Relaxed structures: CePtPO

Hydrostatic pressure was applied to CePtPO. The atoms and the lattice relaxed at each pressure.

CePtPO (P4/nmm), unstable to distortion according to a learned potential, relaxed in r2SCAN (VASP):
{"group": "P4/nmm", "origin": 2, "cell": {"a": 4.022, "c": 8.092}, "sites": [["Ce", "2c", 0.25, 0.25, 0.6494], ["O", "2b", 0.25, 0.75, 0.5], ["P", "2c", 0.25, 0.25, 0.1671], ["Pt", "2a", 0.25, 0.75, 0]]}

CePtPO (P4/nmm), unstable to distortion according to a learned potential, relaxed in PBEsol (GPAW):
{"group": "P4/nmm", "origin": 2, "cell": {"a": 3.948, "c": 8.106}, "sites": [["Ce", "2c", 0.25, 0.25, 0.6518], ["O", "2b", 0.25, 0.75, 0.5], ["P", "2c", 0.25, 0.25, 0.1768], ["Pt", "2a", 0.25, 0.75, 0]]}

CePtPO (P4/nmm), unstable to distortion according to a learned potential, relaxed in SCAN+rVV10 (VASP):
{"group": "P4/nmm", "origin": 2, "cell": {"a": 3.985, "c": 8.002}, "sites": [["Ce", "2c", 0.25, 0.25, 0.652], ["O", "2b", 0.25, 0.75, 0.5], ["P", "2c", 0.25, 0.25, 0.1672], ["Pt", "2a", 0.25, 0.75, 0]]}

CePtPO (P4/nmm), at 4 GPa, relaxed in r2SCAN (VASP):
{"group": "P4/nmm", "origin": 2, "cell": {"a": 3.966, "c": 8.043}, "sites": [["Ce", "2c", 0.25, 0.25, 0.6516], ["O", "2b", 0.25, 0.75, 0.5], ["P", "2c", 0.25, 0.25, 0.1731], ["Pt", "2a", 0.25, 0.75, 0]]}

CePtPO (P4/nmm), at 4 GPa, relaxed in PBEsol (GPAW):
{"group": "P4/nmm", "origin": 2, "cell": {"a": 3.88, "c": 8.094}, "sites": [["Ce", "2c", 0.25, 0.25, 0.6546], ["O", "2b", 0.25, 0.75, 0.5], ["P", "2c", 0.25, 0.25, 0.1841], ["Pt", "2a", 0.25, 0.75, 0]]}

CePtPO (P4/nmm), at 4 GPa, relaxed in SCAN+rVV10 (VASP):
{"group": "P4/nmm", "origin": 2, "cell": {"a": 3.854, "c": 8.162}, "sites": [["Ce", "2c", 0.25, 0.25, 0.6558], ["O", "2b", 0.25, 0.75, 0.5], ["P", "2c", 0.25, 0.25, 0.1814], ["Pt", "2a", 0.25, 0.75, 0]]}

CePtPO (P4/nmm), at 8 GPa, relaxed in r2SCAN (VASP):
{"group": "P4/nmm", "origin": 2, "cell": {"a": 3.877, "c": 8.113}, "sites": [["Ce", "2c", 0.25, 0.25, 0.6545], ["O", "2b", 0.25, 0.75, 0.5], ["P", "2c", 0.25, 0.25, 0.1824], ["Pt", "2a", 0.25, 0.75, 0]]}

CePtPO (P4/nmm), at 8 GPa, relaxed in PBEsol (GPAW):
{"group": "P4/nmm", "origin": 2, "cell": {"a": 3.844, "c": 8.031}, "sites": [["Ce", "2c", 0.25, 0.25, 0.6563], ["O", "2b", 0.25, 0.75, 0.5], ["P", "2c", 0.25, 0.25, 0.1877], ["Pt", "2a", 0.25, 0.75, 0]]}

CePtPO (P4/nmm), at 8 GPa, relaxed in SCAN+rVV10 (VASP):
{"group": "P4/nmm", "origin": 2, "cell": {"a": 3.825, "c": 8.087}, "sites": [["Ce", "2c", 0.25, 0.25, 0.6572], ["O", "2b", 0.25, 0.75, 0.5], ["P", "2c", 0.25, 0.25, 0.1842], ["Pt", "2a", 0.25, 0.75, 0]]}

CePtPO (P4/nmm), at 16 GPa, relaxed in r2SCAN (VASP):
{"group": "P4/nmm", "origin": 2, "cell": {"a": 3.819, "c": 7.993}, "sites": [["Ce", "2c", 0.25, 0.25, 0.6571], ["O", "2b", 0.25, 0.75, 0.5], ["P", "2c", 0.25, 0.25, 0.1878], ["Pt", "2a", 0.25, 0.75, 0]]}

CePtPO (P4/nmm), at 16 GPa, relaxed in PBEsol (GPAW):
{"group": "P4/nmm", "origin": 2, "cell": {"a": 3.794, "c": 7.902}, "sites": [["Ce", "2c", 0.25, 0.25, 0.6586], ["O", "2b", 0.25, 0.75, 0.5], ["P", "2c", 0.25, 0.25, 0.1923], ["Pt", "2a", 0.25, 0.75, 0]]}

CePtPO (P4/nmm), at 16 GPa, relaxed in SCAN+rVV10 (VASP):
{"group": "P4/nmm", "origin": 2, "cell": {"a": 3.776, "c": 7.967}, "sites": [["Ce", "2c", 0.25, 0.25, 0.6594], ["O", "2b", 0.25, 0.75, 0.5], ["P", "2c", 0.25, 0.25, 0.1882], ["Pt", "2a", 0.25, 0.75, 0]]}
